Relaxed structures: Mg4Au3Cu

Films of Mg4Au3Cu with (11-20) faces were cut to different thicknesses. Each has the bulk's composition, and bare surfaces. Indices refer to the conventional cell of the ordered crystal (R-3m). On the cubic axes of the simpler crystal in which Cu and Au aren't told apart, (11-20) is of the type {110}. The in-plane lattice was held at the bulk's, and all atoms relaxed.

The (11-20) surface of Mg4Au3Cu (R-3m), 4.6 Å film, relaxed in r2SCAN:
16
Lattice="7.9498 0.0031 0 -2.6313 7.4673 0 0 0 15.278" pbc="T T F"
Mg 6.575 0.82 6.228
Mg -1.257 6.651 6.228
Au 3.975 0.002 6.544
Mg 3.928 2.758 6.474
Mg 1.39 4.712 6.474
Au 1.071 1.97 6.728
Au 4.248 5.501 6.728
Cu -1.316 3.734 6.878
Cu 0 0 8.4
Au 5.563 1.767 8.55
Au -0.245 5.703 8.55
Au 2.659 3.735 8.734
Mg 2.706 0.979 8.804
Mg 2.612 6.492 8.804
Mg 0.059 2.917 9.05
Mg 5.26 4.553 9.05

The (11-20) surface of Mg4Au3Cu (R-3m), 4.6 Å film, relaxed in PBEsol:
16
Lattice="7.9151 0.0003 0 -2.6224 7.4421 0 0 0 15.278" pbc="T T F"
Mg 6.552 0.825 6.218
Mg -1.26 6.617 6.218
Mg 3.914 2.749 6.448
Mg 1.379 4.694 6.448
Au 3.958 0 6.576
Au 1.086 1.954 6.744
Au 4.207 5.489 6.744
Cu -1.311 3.721 6.892
Cu 0 0 8.386
Au 5.518 1.768 8.534
Au -0.226 5.675 8.534
Au 2.646 3.721 8.702
Mg 2.69 0.972 8.83
Mg 2.602 6.47 8.83
Mg 0.052 2.896 9.06
Mg 5.241 4.546 9.06

The (11-20) surface of Mg4Au3Cu (R-3m), 6.8 Å film, relaxed in r2SCAN:
24
Lattice="7.9498 0.0031 0 -2.6313 7.4673 0 0 0 17.5559" pbc="T T F"
Mg 6.616 0.906 6.474
Mg 3.966 2.785 6.462
Mg 1.353 4.686 6.462
Mg -1.298 6.564 6.474
Au 3.975 0.002 6.576
Au 1.215 1.9 6.606
Au 4.104 5.571 6.606
Cu -1.316 3.734 6.704
Cu 0 0 8.778
Mg 2.642 0.926 8.778
Au 5.392 1.916 8.778
Mg 0.012 2.792 8.778
Au 2.659 3.735 8.778
Mg 5.306 4.679 8.778
Au -0.073 5.555 8.778
Mg 2.676 6.544 8.778
Au 1.215 1.9 10.95
Cu -1.316 3.734 10.852
Au 4.104 5.571 10.95
Au 3.975 0.002 10.98
Mg 6.616 0.906 11.082
Mg 3.966 2.785 11.094
Mg 1.353 4.686 11.094
Mg -1.298 6.564 11.082

The (11-20) surface of Mg4Au3Cu (R-3m), 6.8 Å film, relaxed in PBEsol:
24
Lattice="7.9151 0.0003 0 -2.6224 7.4421 0 0 0 17.5559" pbc="T T F"
Mg 6.597 0.922 6.472
Mg 3.961 2.788 6.455
Mg 1.332 4.654 6.455
Mg -1.305 6.521 6.472
Au 3.958 0 6.576
Au 1.255 1.866 6.615
Au 4.038 5.576 6.615
Cu -1.311 3.721 6.738
Cu 0 0 8.778
Mg 2.642 0.909 8.778
Au 5.356 1.925 8.778
Mg 0.024 2.762 8.778
Au 2.646 3.721 8.778
Mg 5.269 4.681 8.778
Au -0.063 5.518 8.778
Mg 2.651 6.533 8.778
Cu -1.311 3.721 10.818
Au 1.255 1.866 10.941
Au 4.038 5.576 10.941
Au 3.958 0 10.98
Mg 6.597 0.922 11.084
Mg 3.961 2.788 11.101
Mg 1.332 4.654 11.101
Mg -1.305 6.521 11.084

The (11-20) surface of Mg4Au3Cu (R-3m), 9.1 Å film, relaxed in r2SCAN:
32
Lattice="7.9498 0.0031 0 -2.6313 7.4673 0 0 0 19.8339" pbc="T T F"
Mg 6.586 0.902 6.391
Mg 3.933 2.788 6.42
Mg 1.386 4.682 6.42
Mg -1.268 6.568 6.391
Au 3.975 0.002 6.535
Au 1.147 1.922 6.64
Au 4.172 5.548 6.64
Cu -1.316 3.734 6.767
Cu 0 0 8.594
Au 5.369 1.908 8.699
Au -0.051 5.562 8.699
Mg 2.634 0.939 8.768
Au 2.659 3.735 8.806
Mg 2.685 6.531 8.768
Mg 0 2.806 8.903
Mg 5.319 4.664 8.903
Mg 6.634 0.931 10.931
Mg -1.316 6.54 10.931
Au 3.975 0.002 11.028
Au 1.265 1.829 11.135
Mg 4 2.798 11.066
Mg 1.318 4.673 11.066
Au 4.054 5.642 11.135
Cu -1.316 3.734 11.24
Cu 0 0 13.067
Au 5.487 1.815 13.194
Au -0.169 5.656 13.194
Au 2.659 3.735 13.299
Mg 2.702 0.948 13.414
Mg 0.048 2.835 13.442
Mg 5.271 4.636 13.442
Mg 2.617 6.522 13.414

The (11-20) surface of Mg4Au3Cu (R-3m), 9.1 Å film, relaxed in PBEsol:
32
Lattice="7.9151 0.0003 0 -2.6224 7.4421 0 0 0 19.8339" pbc="T T F"
Mg 6.56 0.9 6.359
Mg 3.914 2.779 6.391
Mg 1.379 4.664 6.391
Mg -1.267 6.543 6.359
Au 3.958 0 6.567
Au 1.154 1.908 6.666
Au 4.139 5.534 6.666
Cu -1.311 3.721 6.8
Cu 0 0 8.547
Au 5.332 1.896 8.659
Au -0.04 5.547 8.659
Mg 2.62 0.933 8.797
Au 2.646 3.721 8.766
Mg 2.672 6.51 8.797
Mg -0.003 2.793 8.929
Mg 5.296 4.649 8.929
Mg 6.607 0.928 10.905
Mg -1.314 6.514 10.905
Mg 3.984 2.789 11.037
Mg 1.309 4.654 11.037
Au 3.958 0 11.068
Au 1.272 1.826 11.175
Au 4.021 5.617 11.175
Cu -1.311 3.721 11.287
Cu 0 0 13.033
Au 5.45 1.813 13.168
Au -0.157 5.629 13.168
Au 2.646 3.721 13.266
Mg 2.69 0.942 13.443
Mg 2.603 6.5 13.443
Mg 0.044 2.822 13.475
Mg 5.248 4.621 13.475

The (11-20) surface of Mg4Au3Cu (R-3m), 11.4 Å film, relaxed in r2SCAN:
40
Lattice="7.9498 0.0031 0 -2.6313 7.4673 0 0 0 22.1118" pbc="T T F"
Mg 6.615 0.91 6.422
Mg 3.963 2.791 6.426
Mg 1.356 4.679 6.426
Mg -1.297 6.561 6.422
Au 3.975 0.002 6.538
Au 1.207 1.901 6.618
Au 4.112 5.57 6.618
Cu -1.316 3.734 6.742
Cu 0 0 8.713
Au 5.395 1.914 8.729
Au -0.077 5.557 8.729
Mg 2.653 0.919 8.767
Mg 0.016 2.79 8.848
Au 2.659 3.735 8.768
Mg 5.303 4.681 8.848
Mg 2.666 6.551 8.767
Au 3.975 0.002 11.056
Mg 6.629 0.944 11.056
Au 1.285 1.818 11.056
Mg 4.001 2.797 11.056
Cu -1.316 3.734 11.056
Mg 1.318 4.673 11.056
Au 4.034 5.652 11.056
Mg -1.31 6.527 11.056
Mg 2.653 0.919 13.345
Mg 0.016 2.79 13.264
Au 2.659 3.735 13.343
Mg 5.303 4.681 13.264
Mg 2.666 6.551 13.345
Cu 0 0 13.399
Au 5.395 1.914 13.383
Au -0.077 5.557 13.383
Cu -1.316 3.734 15.37
Au 1.207 1.901 15.494
Au 4.112 5.57 15.494
Au 3.975 0.002 15.573
Mg 6.615 0.91 15.69
Mg 3.963 2.791 15.686
Mg 1.356 4.679 15.686
Mg -1.297 6.561 15.69

The (11-20) surface of Mg4Au3Cu (R-3m), 11.4 Å film, relaxed in PBEsol:
40
Lattice="7.9151 0.0003 0 -2.6224 7.4421 0 0 0 22.1118" pbc="T T F"
Mg 6.59 0.912 6.417
Mg 3.949 2.785 6.419
Mg 1.344 4.658 6.419
Mg -1.297 6.53 6.417
Au 3.958 0 6.559
Au 1.219 1.885 6.637
Au 4.073 5.557 6.637
Cu -1.311 3.721 6.767
Cu 0 0 8.701
Au 5.353 1.905 8.725
Au -0.061 5.538 8.725
Mg 2.639 0.912 8.778
Au 2.646 3.721 8.762
Mg 2.654 6.53 8.778
Mg 0.011 2.774 8.858
Mg 5.282 4.668 8.858
Au 3.958 0 11.056
Mg 6.606 0.941 11.056
Au 1.298 1.818 11.056
Mg 3.987 2.79 11.056
Cu -1.311 3.721 11.056
Mg 1.306 4.653 11.056
Au 3.994 5.625 11.056
Mg -1.313 6.502 11.056
Mg 2.639 0.912 13.334
Mg 0.011 2.774 13.254
Au 2.646 3.721 13.35
Mg 5.282 4.668 13.254
Mg 2.654 6.53 13.334
Cu 0 0 13.411
Au 5.353 1.905 13.387
Au -0.061 5.538 13.387
Cu -1.311 3.721 15.345
Au 1.219 1.885 15.475
Au 4.073 5.557 15.475
Au 3.958 0 15.552
Mg 6.59 0.912 15.694
Mg 3.949 2.785 15.693
Mg 1.344 4.658 15.693
Mg -1.297 6.53 15.694
